Crystal record: Pb3HgSnS5 (R3m)

This crystal was built from Pb3CdSnS5 (R3m; itself made from PbS by substitution) by replacing Cd by Hg.

The geometry is from HSE06 (our DFT code, 420 eV cutoff) under symmetry constraints. Values from r2SCAN (our DFT code) and the machine-learned potential PET-OMat-S follow a separate relaxation.

Computing times, on virtual CPUs of a shared AMD EPYC server
Method | k-points | One run
HSE06 (our DFT code) | 7×7×7 | 81 s on 12 CPUs
HSE06 (VASP) | 4×4×4 | not given
r2SCAN (our DFT code) | 7×7×7 | 2.1 min on 1 CPU
SCAN (VASP) | 7×7×7 | not given
r2SCAN-L (VASP) | 7×7×7 | not given
LC-ωPBE (our DFT code) | 4×4×4 | 3.2 min on 2 CPUs
PET-OMat-S | n/a | under 1 s on 1 CPU
One run is the wall time to compute the 10-atom cell from scratch, at fixed geometry with those k-points, plus any analysis of its bands, orbitals and charges, which differs between methods. Semilocal runs correct the energies, forces and stresses of HSE06 (VASP) for a coarse k-mesh, and a single run's time leaves them out.

A machine-learned potential finds that this structure, once disturbed, distorts and gains at least 32 meV per atom. Spin-orbit coupling is left out of the properties listed below, though the crystal holds Hg and Pb. The formation energy's elemental references include the S8 molecule.

The crystal is trigonal (R3m). Its primitive cell in extended XYZ format, in Å:
10
Lattice="4.1422 0 0 -2.0711 -3.5872 0 0 2.3915 -16.7654" pbc="T T T"
S 2.071 -1.196 -1.661
S 0 0 -4.969
S 2.071 1.196 -8.484
S 2.071 -1.196 -11.983
S 0 0 -14.918
Hg 2.071 1.196 -13.4
Sn 0 -2.391 -3.275
Pb 2.071 -1.196 -16.622
Pb 2.071 -1.196 -6.696
Pb 0 0 -10.201

Property | HSE06 | r2SCAN | PET-OMat-S
Band gap (eV) | 0.75 | 0.56 | n/a
Formation energy (eV/atom) | −0.410 | −0.505 | −0.397
Volume per atom (Å³) | 24.91 | 25.00 | 25.51
Harmonic-mean hole mass (m_e) | n/a | 0.37 | n/a

In HSE06 the gap is direct; the valence edge is mainly S p and Pb s; the conduction edge is mainly Pb p and S s. LC-ωPBE typically makes a semiconductor's gap 4.5 eV too wide. The hybrid LC-ωPBE in our DFT code disagrees on the band gap, giving 4.48 eV. Local-orbital LDA in the program CP2K disagrees on the band gap, giving 0.11 eV.

At 0 K, PBEsol in our DFT code finds it unstable against strain.